Relaxed structures: Sb2AsS2

Hydrostatic pressure was applied to Sb2AsS2. The atoms and the lattice relaxed at each pressure.

Sb2AsS2 (C2/m), relaxed in SCAN+rVV10 (VASP):
{"group": "C2/m", "cell": {"a": 10.856, "b": 3.959, "c": 12.523, "beta": 114.54}, "sites": [["As", "4i", 0.1168, 0, 0.5113], ["S", "4i", 0.0315, 0.5, 0.736], ["S", "4i", 0.1746, 0.5, 0.0756], ["Sb", "4i", 0.0891, 0, 0.8989], ["Sb", "4i", 0.2205, 0.5, 0.6702]]}

Sb2AsS2 (C2/m), at 1 GPa, relaxed in r2SCAN+D3(BJ) (our DFT code):
{"group": "C2/m", "cell": {"a": 10.735, "b": 3.935, "c": 12.337, "beta": 114.39}, "sites": [["As", "4i", 0.1174, 0, 0.5108], ["S", "4i", 0.0311, 0.5, 0.7358], ["S", "4i", 0.1756, 0.5, 0.0769], ["Sb", "4i", 0.0873, 0, 0.8989], ["Sb", "4i", 0.2226, 0.5, 0.6705]]}

Sb2AsS2 (C2/m), at 1 GPa, relaxed in rVV10 (our DFT code):
{"group": "C2/m", "cell": {"a": 10.879, "b": 4.027, "c": 12.539, "beta": 114.66}, "sites": [["As", "4i", 0.1187, 0, 0.5105], ["S", "4i", 0.0277, 0.5, 0.7336], ["S", "4i", 0.1736, 0.5, 0.0776], ["Sb", "4i", 0.0875, 0, 0.8972], ["Sb", "4i", 0.2236, 0.5, 0.6719]]}

Sb2AsS2 (C2/m), at 1 GPa, relaxed in HSE06+D3(BJ) (our DFT code):
{"group": "C2/m", "cell": {"a": 10.415, "b": 3.903, "c": 11.898, "beta": 114.48}, "sites": [["As", "4i", 0.1194, 0, 0.5092], ["S", "4i", 0.0251, 0.5, 0.7327], ["S", "4i", 0.1774, 0.5, 0.0815], ["Sb", "4i", 0.0811, 0, 0.8982], ["Sb", "4i", 0.2281, 0.5, 0.6732]]}

Sb2AsS2 (C2/m), at 1 GPa, relaxed in LDA (CP2K):
{"group": "C2/m", "cell": {"a": 10.526, "b": 3.93, "c": 11.905, "beta": 114.57}, "sites": [["As", "4i", 0.1183, 0, 0.5061], ["S", "4i", 0.0225, 0.5, 0.7292], ["S", "4i", 0.1753, 0.5, 0.0827], ["Sb", "4i", 0.0825, 0, 0.8979], ["Sb", "4i", 0.2279, 0.5, 0.6716]]}

Sb2AsS2 (C2/m), at 2 GPa, relaxed in r2SCAN+D3(BJ) (our DFT code):
{"group": "C2/m", "cell": {"a": 10.627, "b": 3.926, "c": 12.179, "beta": 114.31}, "sites": [["As", "4i", 0.1179, 0, 0.51], ["S", "4i", 0.0292, 0.5, 0.7347], ["S", "4i", 0.1762, 0.5, 0.0787], ["Sb", "4i", 0.0853, 0, 0.8988], ["Sb", "4i", 0.2249, 0.5, 0.671]]}

Sb2AsS2 (C2/m), at 2 GPa, relaxed in rVV10 (our DFT code):
{"group": "C2/m", "cell": {"a": 10.781, "b": 4.014, "c": 12.383, "beta": 114.6}, "sites": [["As", "4i", 0.119, 0, 0.5097], ["S", "4i", 0.0258, 0.5, 0.7326], ["S", "4i", 0.1743, 0.5, 0.0796], ["Sb", "4i", 0.0856, 0, 0.8972], ["Sb", "4i", 0.2253, 0.5, 0.6724]]}

Sb2AsS2 (C2/m), at 2 GPa, relaxed in HSE06+D3(BJ) (our DFT code):
{"group": "C2/m", "cell": {"a": 10.344, "b": 3.894, "c": 11.796, "beta": 114.59}, "sites": [["As", "4i", 0.1197, 0, 0.5089], ["S", "4i", 0.0235, 0.5, 0.7317], ["S", "4i", 0.1776, 0.5, 0.0825], ["Sb", "4i", 0.0795, 0, 0.8979], ["Sb", "4i", 0.2295, 0.5, 0.6739]]}

Sb2AsS2 (C2/m), at 2 GPa, relaxed in LDA (CP2K):
{"group": "C2/m", "cell": {"a": 10.461, "b": 3.918, "c": 11.797, "beta": 114.65}, "sites": [["As", "4i", 0.1185, 0, 0.5056], ["S", "4i", 0.0207, 0.5, 0.7281], ["S", "4i", 0.1758, 0.5, 0.084], ["Sb", "4i", 0.081, 0, 0.8978], ["Sb", "4i", 0.2289, 0.5, 0.6723]]}

Sb2AsS2 (C2/m), at 3 GPa, relaxed in r2SCAN+D3(BJ) (our DFT code):
{"group": "C2/m", "cell": {"a": 10.542, "b": 3.917, "c": 12.047, "beta": 114.31}, "sites": [["As", "4i", 0.1183, 0, 0.5094], ["S", "4i", 0.0275, 0.5, 0.7338], ["S", "4i", 0.1766, 0.5, 0.0803], ["Sb", "4i", 0.0837, 0, 0.8987], ["Sb", "4i", 0.2267, 0.5, 0.6716]]}

Sb2AsS2 (C2/m), at 3 GPa, relaxed in rVV10 (our DFT code):
{"group": "C2/m", "cell": {"a": 10.7, "b": 4.001, "c": 12.256, "beta": 114.61}, "sites": [["As", "4i", 0.1193, 0, 0.5092], ["S", "4i", 0.024, 0.5, 0.7316], ["S", "4i", 0.1749, 0.5, 0.0811], ["Sb", "4i", 0.0839, 0, 0.8972], ["Sb", "4i", 0.2268, 0.5, 0.6731]]}

Sb2AsS2 (C2/m), at 3 GPa, relaxed in SCAN+rVV10 (VASP):
{"group": "C2/m", "cell": {"a": 10.53, "b": 3.933, "c": 12.024, "beta": 114.42}, "sites": [["As", "4i", 0.1184, 0, 0.5088], ["S", "4i", 0.0252, 0.5, 0.732], ["S", "4i", 0.1765, 0.5, 0.0817], ["Sb", "4i", 0.0826, 0, 0.8984], ["Sb", "4i", 0.2279, 0.5, 0.6723]]}

Sb2AsS2 (C2/m), at 3 GPa, relaxed in HSE06+D3(BJ) (our DFT code):
{"group": "C2/m", "cell": {"a": 10.282, "b": 3.883, "c": 11.704, "beta": 114.62}, "sites": [["As", "4i", 0.1199, 0, 0.5084], ["S", "4i", 0.0221, 0.5, 0.7308], ["S", "4i", 0.1779, 0.5, 0.0836], ["Sb", "4i", 0.0783, 0, 0.8978], ["Sb", "4i", 0.2305, 0.5, 0.6744]]}

Sb2AsS2 (C2/m), at 3 GPa, relaxed in LDA (CP2K):
{"group": "C2/m", "cell": {"a": 10.406, "b": 3.906, "c": 11.704, "beta": 114.74}, "sites": [["As", "4i", 0.1186, 0, 0.5051], ["S", "4i", 0.0191, 0.5, 0.7271], ["S", "4i", 0.1762, 0.5, 0.0851], ["Sb", "4i", 0.0797, 0, 0.8978], ["Sb", "4i", 0.2298, 0.5, 0.673]]}
